Relaxed structures: Sc4Ru2NiGa

In Sc4Ru2NiGa, one Ga atom in 4 was replaced by Al or Pb. All runs used one cell of 32 atoms, in which the atoms and the lattice relaxed.

Sc4Ru2NiGa (R-3m), relaxed in HSE06:
{"group": "R-3m", "cell": {"a": 4.54, "c": 22.347}, "sites": [["Ga", "3b", 0, 0, 0.5], ["Ni", "3a", 0, 0, 0], ["Ru", "6c", 0, 0, 0.2493], ["Sc", "6c", 0, 0, 0.1213], ["Sc", "6c", 0, 0, 0.3722]]}

Sc4Ru2NiGa (R-3m), relaxed in HSE03:
{"group": "R-3m", "cell": {"a": 4.544, "c": 22.355}, "sites": [["Ga", "3b", 0, 0, 0.5], ["Ni", "3a", 0, 0, 0], ["Ru", "6c", 0, 0, 0.2493], ["Sc", "6c", 0, 0, 0.1212], ["Sc", "6c", 0, 0, 0.3721]]}

Al substituting for Ga in Sc4Ru2NiGa (R-3m), 1 in 4, relaxed in r2SCAN:
{"group": "R-3m", "cell": {"a": 9.096, "c": 22.356}, "sites": [["Al", "3a", 0, 0, 0], ["Ga", "9e", 0, 0.5, 0], ["Ni", "3b", 0, 0, 0.5], ["Ni", "9d", 0, 0.5, 0.5], ["Ru", "6c", 0, 0, 0.2508], ["Ru", "18h", 0.0016, 0.5008, 0.7489], ["Sc", "6c", 0, 0, 0.1284], ["Sc", "6c", 0, 0, 0.3789], ["Sc", "18h", 0.0004, 0.5002, 0.128], ["Sc", "18h", 0.0016, 0.5008, 0.379]]}

Al substituting for Ga in Sc4Ru2NiGa (R-3m), 1 in 4, relaxed in PBEsol:
{"group": "R-3m", "cell": {"a": 9.021, "c": 22.179}, "sites": [["Al", "3b", 0, 0, 0.5], ["Ga", "9d", 0, 0.5, 0.5], ["Ni", "3a", 0, 0, 0], ["Ni", "9e", 0, 0.5, 0], ["Ru", "6c", 0, 0, 0.2491], ["Ru", "18h", 0.0015, 0.5008, 0.2487], ["Sc", "6c", 0, 0, 0.121], ["Sc", "6c", 0, 0, 0.3715], ["Sc", "18h", 0.0004, 0.5002, 0.6281], ["Sc", "18h", 0.0017, 0.5008, 0.8792]]}

Al substituting for Ga in Sc4Ru2NiGa (R-3m), 1 in 4, relaxed in HSE06:
{"group": "R-3m", "cell": {"a": 9.086, "c": 22.356}, "sites": [["Al", "3a", 0, 0, 0], ["Ga", "9e", 0, 0.5, 0], ["Ni", "3b", 0, 0, 0.5], ["Ni", "9d", 0, 0.5, 0.5], ["Ru", "6c", 0, 0, 0.2508], ["Ru", "18h", 0.0011, 0.5006, 0.749], ["Sc", "6c", 0, 0, 0.1281], ["Sc", "6c", 0, 0, 0.3788], ["Sc", "18h", 0.0003, 0.5001, 0.1278], ["Sc", "18h", 0.0009, 0.5004, 0.3788]]}

Al substituting for Ga in Sc4Ru2NiGa (R-3m), 1 in 4, relaxed in HSE03:
{"group": "R-3m", "cell": {"a": 9.094, "c": 22.365}, "sites": [["Al", "3b", 0, 0, 0.5], ["Ga", "9d", 0, 0.5, 0.5], ["Ni", "3a", 0, 0, 0], ["Ni", "9e", 0, 0.5, 0], ["Ru", "6c", 0, 0, 0.2492], ["Ru", "18h", 0.0012, 0.5006, 0.249], ["Sc", "6c", 0, 0, 0.1211], ["Sc", "6c", 0, 0, 0.3718], ["Sc", "18h", 0.0003, 0.5001, 0.6279], ["Sc", "18h", 0.0009, 0.5005, 0.8789]]}

Pb substituting for Ga in Sc4Ru2NiGa (R-3m), 1 in 4, relaxed in r2SCAN:
{"group": "R-3m", "cell": {"a": 9.144, "c": 22.467}, "sites": [["Ga", "9e", 0, 0.5, 0], ["Ni", "3b", 0, 0, 0.5], ["Ni", "9d", 0, 0.5, 0.5], ["Pb", "3a", 0, 0, 0], ["Ru", "6c", 0, 0, 0.2504], ["Ru", "18h", 0.0012, 0.5006, 0.2504], ["Sc", "6c", 0, 0, 0.1312], ["Sc", "6c", 0, 0, 0.3789], ["Sc", "18h", 0.0028, 0.5014, 0.1281], ["Sc", "18h", 0.0086, 0.5043, 0.3805]]}

Pb substituting for Ga in Sc4Ru2NiGa (R-3m), 1 in 4, relaxed in PBEsol:
{"group": "R-3m", "cell": {"a": 9.067, "c": 22.297}, "sites": [["Ga", "9e", 0, 0.5, 0], ["Ni", "3b", 0, 0, 0.5], ["Ni", "9d", 0, 0.5, 0.5], ["Pb", "3a", 0, 0, 0], ["Ru", "6c", 0, 0, 0.2504], ["Ru", "18h", 0.0013, 0.5006, 0.2506], ["Sc", "6c", 0, 0, 0.1312], ["Sc", "6c", 0, 0, 0.379], ["Sc", "18h", 0.0028, 0.5014, 0.1282], ["Sc", "18h", 0.0084, 0.5042, 0.3807]]}

Pb substituting for Ga in Sc4Ru2NiGa (R-3m), 1 in 4, relaxed in HSE06:
{"group": "R-3m", "cell": {"a": 9.135, "c": 22.451}, "sites": [["Ga", "9d", 0, 0.5, 0.5], ["Ni", "3a", 0, 0, 0], ["Ni", "9e", 0, 0.5, 0], ["Pb", "3b", 0, 0, 0.5], ["Ru", "6c", 0, 0, 0.2497], ["Ru", "18h", 0.0008, 0.5004, 0.7505], ["Sc", "6c", 0, 0, 0.1213], ["Sc", "6c", 0, 0, 0.3689], ["Sc", "18h", 0.0028, 0.5014, 0.628], ["Sc", "18h", 0.0085, 0.5043, 0.8803]]}

Pb substituting for Ga in Sc4Ru2NiGa (R-3m), 1 in 4, relaxed in HSE03:
{"group": "R-3m", "cell": {"a": 9.143, "c": 22.464}, "sites": [["Ga", "9e", 0, 0.5, 0], ["Ni", "3b", 0, 0, 0.5], ["Ni", "9d", 0, 0.5, 0.5], ["Pb", "3a", 0, 0, 0], ["Ru", "6c", 0, 0, 0.2504], ["Ru", "18h", 0.0008, 0.5004, 0.2506], ["Sc", "6c", 0, 0, 0.1312], ["Sc", "6c", 0, 0, 0.3788], ["Sc", "18h", 0.0028, 0.5014, 0.1281], ["Sc", "18h", 0.0085, 0.5042, 0.3804]]}
